Orthorhombic W3GeV5 from first principles

This crystal was derived from W3GeSi5 (Fmm2; itself made from WSi2 by substitution) by replacing Si by V.

Method
PBE: plane-wave DFT (VASP), gave the structure
SevenNet-0: machine-learned potential, relaxed for itself
r2SCAN: meta-GGA DFT (VASP), at the PBE geometry

Computing times, on virtual CPUs of a shared server
Method | k-points | One run
PBE (VASP) | 7×7×7 | 4.5 min on 2 CPUs
r2SCAN (VASP) | 7×7×7 | 5 min on 4 CPUs
SevenNet-0 | n/a | under 1 s on 1 CPU
One run is the wall time to compute the 9-atom cell from scratch, at fixed geometry with those k-points, plus any analysis of its bands, orbitals and charges, which differs between methods.

The density of states is a broadened average over interpolated bands, and can be 20% or more from the value at the Fermi level itself.

Structure
data_W3GeV5
_symmetry_space_group_name_H-M 'Fmm2'
_symmetry_Int_Tables_number 42
_cell_length_a 4.37
_cell_length_b 13.131
_cell_length_c 9.073
_cell_angle_alpha 90
_cell_angle_beta 90
_cell_angle_gamma 90
loop_
_atom_site_label
_atom_site_fract_x
_atom_site_fract_y
_atom_site_fract_z
V1 0 0.165 0.4993
V2 0 0.1685 0.1649
V3 0 0 0.6711
Ge1 0 0 0.0083
W1 0 0.3325 0.3316
W2 0 0 0.329

Properties
Property | Method and value
Formation energy (eV/atom) | PBE gives −0.038, SevenNet-0 gives −0.175
Volume per atom (Å³) | PBE gives 14.46, SevenNet-0 gives 14.40
Bulk modulus (GPa) | SevenNet-0 gives 215
Density of states at E_F (states/eV per atom) | PBE gives 1.04, r2SCAN gives 0.94

It has no band gap in PBE, and the states at the Fermi level are mainly V d and W d.

Stability
At 0 K, SevenNet-0 finds no imaginary vibration in a supercell of 72 atoms.